Crystal record: In2Al5GaTeSe3S4 (Cm)

In2Al5GaTeSe3S4 was built from InGa3Te2S2 (P3m1; itself made from GaTe by substitution) by replacing 83.3% of the Ga by Al in an ordered pattern, then replacing 75% of the Te by Se in an ordered pattern.

Structure relaxed by HSE06+D3 in the program VASP. Also run on that structure: r2SCAN+D4 (VASP). Relaxed separately: r2SCAN+D3(BJ) (our DFT code).

Computing times, on virtual CPUs of a shared AMD EPYC server
Method | k-points | One run
HSE06+D3 (VASP) | 3×2×3 | not given
r2SCAN+D3(BJ) (our DFT code) | 7×4×7 | 3.8 min on 2 CPUs
r2SCAN+D4 (VASP) | 7×4×7 | not given
TM (VASP) | 7×4×7 | not given
One run is the wall time to compute the 16-atom cell from scratch, at fixed geometry with those k-points, plus any analysis of its bands, orbitals and charges, which differs between methods. Semilocal runs correct the energies, forces and stresses of HSE06+D3 (VASP) for a coarse k-mesh, and a single run's time leaves them out.

Spin-orbit coupling is left out of the properties listed below, though the crystal holds Te. The formation energy's elemental references include the S8 molecule. HSE06+D3 (VASP): In tests on layered crystals, this functional mostly had a layer's own lattice within 1%, but put the layers 2 to 3% too far apart. The HSE06+D3 k-mesh is coarse, which can put its gap about 0.1 eV off.

Method | Band gap (eV) | Formation energy (eV/atom) | Volume per atom (Å³) | Harmonic-mean hole mass (m_e)
HSE06+D3 | 0.83 | n/a | 25.41 | n/a
r2SCAN+D3(BJ) | 0.35 | −0.778 | 24.97 | 0.34
r2SCAN+D4 | 0.39 | n/a | n/a | n/a

In HSE06+D3 the valence edge is mainly Te p. Local-orbital LDA in the program CP2K disagrees on the band gap, giving 0.06 eV.

The crystal is monoclinic (Cm). Its primitive cell in POSCAR format:
In2Al5GaTeSe3S4
1.0
0 -3.748 0
-6.4736 0 -0.0031
3.2322 -1.874 -16.7561
S Al Ga In Te Se
4 5 1 2 1 3
Direct
0.4479 0.8848 0.1041
0.9478 0.3852 0.1044
0.5478 0.1193 0.9044
0.0486 0.618 0.9029
0.0762 0.2558 0.8476
0.5763 0.7585 0.8473
0.8441 0.8234 0.3118
0.3415 0.323 0.3171
0.9207 0.7445 0.1586
0.4164 0.2521 0.1673
0.1555 0.1764 0.689
0.6556 0.6805 0.6888
0.7066 0.9625 0.5867
0.1968 0.47 0.6063
0.3091 0.0215 0.3818
0.8091 0.5247 0.3818